Relaxed structures: RbVCl6

In RbVCl6, every V atom was replaced by Nb or Ta. Each began in the structure of RbVCl6, and the atoms and the lattice relaxed within its symmetry.

RbVCl6 (C2/m), relaxed in r2SCAN (VASP):
{"group": "C2/m", "cell": {"a": 9.873, "b": 7.045, "c": 8.14, "beta": 124.72}, "sites": [["Cl", "4i", 0.2188, 0.5, 0.4851], ["Cl", "8j", 0.1208, 0.2711, 0.7406], ["Rb", "2a", 0, 0, 0], ["V", "2d", 0, 0.5, 0.5]]}

RbVCl6 (C2/m), relaxed in PBEsol (GPAW):
{"group": "C2/m", "cell": {"a": 9.739, "b": 6.88, "c": 8.063, "beta": 125.07}, "sites": [["Cl", "4i", 0.2204, 0.5, 0.4829], ["Cl", "8j", 0.1246, 0.2657, 0.7428], ["Rb", "2a", 0, 0, 0], ["V", "2d", 0, 0.5, 0.5]]}

RbVCl6 (C2/m), relaxed in HSE06 (VASP):
{"group": "C2/m", "cell": {"a": 10.103, "b": 7.493, "c": 8.137, "beta": 124.85}, "sites": [["Cl", "4i", 0.2092, 0.5, 0.4788], ["Cl", "8j", 0.1205, 0.2865, 0.7391], ["Rb", "2a", 0, 0, 0], ["V", "2d", 0, 0.5, 0.5]]}

RbVCl6 (C2/m), relaxed in vdW-DF-C09 (SIESTA):
{"group": "C2/m", "cell": {"a": 9.727, "b": 6.737, "c": 8.049, "beta": 125.18}, "sites": [["Cl", "4i", 0.2198, 0.5, 0.4791], ["Cl", "8j", 0.1272, 0.2593, 0.7447], ["Rb", "2a", 0, 0, 0], ["V", "2d", 0, 0.5, 0.5]]}

RbNbCl6 (started in C2/m), relaxed in PBEsol (GPAW) (doubtful: it relaxed to a cell whose proportions differ from the given one's by over 8%):
{"group": "R-3m", "cell": {"a": 9.518, "c": 8.585}, "sites": [["Cl", "18h", 0.1011, 0.5505, 0.3257], ["Nb", "3b", 0, 0, 0.5], ["Rb", "3a", 0, 0, 0]]}

RbNbCl6 (C2/m), relaxed in vdW-DF-C09 (SIESTA):
{"group": "C2/m", "cell": {"a": 7.882, "b": 9.388, "c": 6.129, "beta": 105.59}, "sites": [["Cl", "4i", 0.2217, 0, 0.5772], ["Cl", "8j", 0.1007, 0.3224, 0.7783], ["Nb", "2d", 0, 0.5, 0.5], ["Rb", "2a", 0, 0, 0]]}

RbTaCl6 (started in C2/m), relaxed in PBEsol (GPAW) (doubtful: it relaxed to a cell whose proportions differ from the given one's by over 8%):
{"group": "R-3m", "cell": {"a": 9.568, "c": 8.581}, "sites": [["Cl", "18h", 0.1024, 0.5512, 0.326], ["Rb", "3a", 0, 0, 0], ["Ta", "3b", 0, 0, 0.5]]}

RbTaCl6 (C2/m), relaxed in vdW-DF-C09 (SIESTA):
{"group": "C2/m", "cell": {"a": 7.877, "b": 9.388, "c": 6.128, "beta": 105.67}, "sites": [["Cl", "4i", 0.2225, 0, 0.5761], ["Cl", "8j", 0.1006, 0.3232, 0.7774], ["Rb", "2a", 0, 0, 0], ["Ta", "2d", 0, 0.5, 0.5]]}

RbNbCl6 (C2/m), held on the lattice of RbVCl6, relaxed in r2SCAN (VASP):
{"group": "C2/m", "cell": {"a": 9.867, "b": 7.051, "c": 8.138, "beta": 124.69}, "sites": [["Cl", "4i", 0.232, 0.5, 0.4899], ["Cl", "8j", 0.1236, 0.2624, 0.7503], ["Nb", "2d", 0, 0.5, 0.5], ["Rb", "2a", 0, 0, 0]]}

RbNbCl6 (C2/m), held on the lattice of RbVCl6, relaxed in PBEsol (GPAW):
{"group": "C2/m", "cell": {"a": 9.742, "b": 6.876, "c": 8.063, "beta": 125.06}, "sites": [["Cl", "4i", 0.233, 0.5, 0.4883], ["Cl", "8j", 0.127, 0.2574, 0.7522], ["Nb", "2d", 0, 0.5, 0.5], ["Rb", "2a", 0, 0, 0]]}

RbNbCl6 (C2/m), held on the lattice of RbVCl6, relaxed in HSE06 (VASP):
{"group": "C2/m", "cell": {"a": 10.107, "b": 7.499, "c": 8.149, "beta": 124.94}, "sites": [["Cl", "4i", 0.2243, 0.5, 0.4866], ["Cl", "8j", 0.1221, 0.2775, 0.7488], ["Nb", "2d", 0, 0.5, 0.5], ["Rb", "2a", 0, 0, 0]]}

RbNbCl6 (C2/m), held on the lattice of RbVCl6, relaxed in vdW-DF-C09 (SIESTA):
{"group": "C2/m", "cell": {"a": 9.726, "b": 6.739, "c": 8.052, "beta": 125.14}, "sites": [["Cl", "4i", 0.2325, 0.5, 0.4841], ["Cl", "8j", 0.1301, 0.2513, 0.7541], ["Nb", "2d", 0, 0.5, 0.5], ["Rb", "2a", 0, 0, 0]]}
